BaCdNH (P63mc)

This crystal was modelled from BaCaPH (P63mc) by replacing P by N, then replacing Ca by Cd.

Method
The geometry is from r2SCAN (VASP, 520 eV cutoff) under symmetry constraints. Single-point runs followed with the hybrid HSE06 (VASP). Values from PBEsol (GPAW) follow a separate relaxation.

Computing times, on virtual CPUs of a shared Intel Xeon server
Method | k-points | One run
r2SCAN (VASP) | 7×7×3 | not given
PBEsol (GPAW) | 7×7×3 | 2.3 min on 2 CPUs
r2SCAN+D3(BJ) (GPAW) | 7×7×3 | 6.7 min on 2 CPUs
HLE17 (VASP) | 7×7×3 | not given
DD-r2SCANH (VASP) | 4×4×2 | not given
HSE06 (VASP) | 4×4×2 | not given
HSE06+BSE (VASP) | 8×8×3 | not given
One run is the wall time to compute the 8-atom cell from scratch, at fixed geometry with those k-points, plus any analysis of its bands, orbitals and charges, which differs between methods. One run of DD-r2SCANH (VASP) leaves out the run for its permittivity. The time of a method with +BSE in its name includes its semilocal bands and screening, but not the run whose gap it borrows.

The cell's proportions changed by 36% as it relaxed. Optical values are for the mean permittivity over polarisations, from direct transitions, broadened by 0.1 eV or more, and lack excitons, local fields and phonons. They have a k-mesh of their own (12×12×6), which can leave them a few per cent off. For HSE06 they come from the transitions of r2SCAN, all moved by the difference between the direct gaps, which can jump by a few tenths of an eV where that gap changes its k-point or its bands. The onset of absorption is not the band gap. In tests on known crystals, it was typically 23% too low in PBEsol and 8% too low in r2SCAN, but 9% too high with the hybrid HSE06. In tests on transparent crystals, the index at 589 nm was typically 11% too high in PBEsol and 6% too high in r2SCAN, and 3 or 4% off with the hybrid HSE06.

Structure
data_BaCdNH
_symmetry_space_group_name_H-M 'P63mc'
_symmetry_Int_Tables_number 186
_cell_length_a 3.838
_cell_length_b 3.838
_cell_length_c 11.876
_cell_angle_alpha 90
_cell_angle_beta 90
_cell_angle_gamma 120
loop_
_atom_site_label
_atom_site_fract_x
_atom_site_fract_y
_atom_site_fract_z
H1 0 0 0.4091
N1 0.6667 0.3333 0.1716
Cd1 0 0 0.2555
Ba1 0.3333 0.6667 0.0467

Properties
Band gap (eV): r2SCAN gives 1.45, HSE06 gives 2.01, PBEsol gives 1.01
Formation energy (eV/atom): r2SCAN gives −0.275, PBEsol gives −0.187
Volume per atom (Å³): r2SCAN gives 18.94, PBEsol gives 18.35
Onset of strong absorption (10 per μm), in eV: r2SCAN gives 2.72, HSE06 gives 3.25, PBEsol gives 2.39
Reflectance at 589 nm (%): r2SCAN gives 24.2, HSE06 gives 22.2, PBEsol gives 29.5

In r2SCAN the gap is indirect; the valence edge is mainly N p. In VASP, PBEsol gives a band gap of 1.13 eV (while in GPAW it gives 1.01 eV) and a formation energy of −0.233 eV/atom (while in GPAW it gives −0.187 eV/atom).

Stability
At 0 K, the machine-learned potential PET-MAD-S 1.6 finds no imaginary vibration in a supercell of 32 atoms.